Zr2TiPd5 (I4/mmm)

This crystal was derived from Ti3Pd5 (P4/mmm) by replacing 66.7% of the Ti by Zr in an ordered pattern.

Method
The geometry is from r2SCAN (our DFT code, 500 eV cutoff) under symmetry constraints. Single-point runs followed with the hybrid HSE06 (our DFT code). Values from PBEsol (our DFT code) and the machine-learned potential PET-OMat-S follow a separate relaxation.

Computing times, on virtual CPUs of a shared AMD EPYC server
Method | k-points | One run
r2SCAN (our DFT code) | 7×7×7 | 1.7 min on 2 CPUs
r2SCAN (VASP) | 7×7×7 | not given
PBEsol (our DFT code) | 7×7×7 | 97 s on 1 CPU
r2SCAN+D3(BJ) (our DFT code) | 7×7×7 | 57 s on 2 CPUs
HSE06 (our DFT code) | 7×7×7 | 75 s on 16 CPUs
HISS (our DFT code) | 7×7×7 | 85 s on 16 CPUs
PET-OMat-S | n/a | under 1 s on 1 CPU
One run is the wall time to compute the 16-atom cell from scratch, at fixed geometry with those k-points, plus any analysis of its bands, orbitals and charges, which differs between methods.

HSE06 tends to make a metal's bands too wide and its moments too large, so a GGA is often nearer to measurement. The density of states is a broadened average over interpolated bands, and can be 20% or more from the value at the Fermi level itself.

Structure
The crystal is tetragonal (I4/mmm). Its primitive cell in extended XYZ format, in Å:
16
Lattice="-3.4054 3.4054 0 -3.4054 -3.4054 0 3.4054 0 11.6199" pbc="T T T"
Zr 0 0 0
Zr -3.405 0 0
Zr -1.703 -1.703 4.278
Zr -1.703 1.703 7.342
Ti -1.703 1.703 4.138
Ti -1.703 -1.703 7.481
Pd 0 0 5.81
Pd -3.405 0 5.81
Pd 0 0 2.984
Pd -3.405 0 2.984
Pd 0 0 8.636
Pd -3.405 0 8.636
Pd -1.703 -1.703 1.423
Pd -1.703 1.703 1.459
Pd -1.703 -1.703 10.161
Pd -1.703 1.703 10.197

Properties
Property | Method and value
Formation energy (eV/atom) | r2SCAN gives −0.723, PBEsol gives −0.707, PET-OMat-S gives −0.711
Volume per atom (Å³) | r2SCAN gives 16.84, PBEsol gives 16.45, PET-OMat-S gives 17.16
Density of states within 0.4 eV of E_F (states/eV per atom) | r2SCAN gives 0.61, HSE06 gives 0.45, PBEsol gives 0.66

It has no band gap in r2SCAN. It has none in HSE06 or HISS either. The force field EAM has no result, as it relaxes the crystal to another structure.

Stability
At 0 K, PBEsol finds it unstable, with imaginary vibration at the zone centre (down to 45i cm⁻¹).